Relaxed structures: LiSbS2

The crystal structure of LiSbS2 was changed from P-3m1 to P4/mmm or C2/c. The composition was held, and the atoms and the lattice relaxed within each structure's symmetry.

LiSbS2 (P4/mmm), unstable to distortion according to a learned potential, relaxed in PBEsol (GPAW):
{"group": "P4/mmm", "cell": {"a": 3.85, "c": 5.247}, "sites": [["Li", "1d", 0.5, 0.5, 0.5], ["S", "1b", 0, 0, 0.5], ["S", "1c", 0.5, 0.5, 0], ["Sb", "1a", 0, 0, 0]]}
